Relaxed structures: TiAlC2

In TiAlC2, one C atom in 14 was replaced by B or S. All runs used one cell of 28 atoms, in which the atoms and the lattice relaxed.

B substituting for C in TiAlC2 (R-3m), 1 in 14, relaxed in PBE (VASP):
{"group": "R3", "cell": {"a": 8.176, "c": 14.708}, "sites": [["Al", "3a", 0, 0, 0.2874], ["Al", "9b", 0.0467, 0.2377, 0.9514], ["Al", "9b", 0.1277, 0.7153, 0.2885], ["B", "3a", 0, 0, 0.5373], ["C", "3a", 0, 0, 0.0364], ["C", "9b", 0.0471, 0.2381, 0.2015], ["C", "9b", 0.0474, 0.2365, 0.7009], ["C", "9b", 0.1444, 0.7155, 0.5354], ["C", "9b", 0.1471, 0.7162, 0.0384], ["Ti", "3a", 0, 0, 0.7856], ["Ti", "9b", 0.0505, 0.2519, 0.4488], ["Ti", "9b", 0.1407, 0.7079, 0.7863]]}

S substituting for C in TiAlC2 (R-3m), 1 in 14, relaxed in PBE (VASP):
{"group": "R3", "cell": {"a": 8.219, "c": 14.909}, "sites": [["Al", "3a", 0, 0, 0.7144], ["Al", "9b", 0.0459, 0.7846, 0.375], ["Al", "9b", 0.1405, 0.4302, 0.716], ["C", "3a", 0, 0, 0.9631], ["C", "9b", 0.047, 0.8101, 0.1321], ["C", "9b", 0.053, 0.8154, 0.6289], ["C", "9b", 0.1426, 0.4284, 0.465], ["C", "9b", 0.1471, 0.4277, 0.9646], ["S", "3a", 0, 0, 0.4579], ["Ti", "3a", 0, 0, 0.2132], ["Ti", "9b", 0.0429, 0.8072, 0.8794], ["Ti", "9b", 0.1265, 0.4112, 0.2229]]}
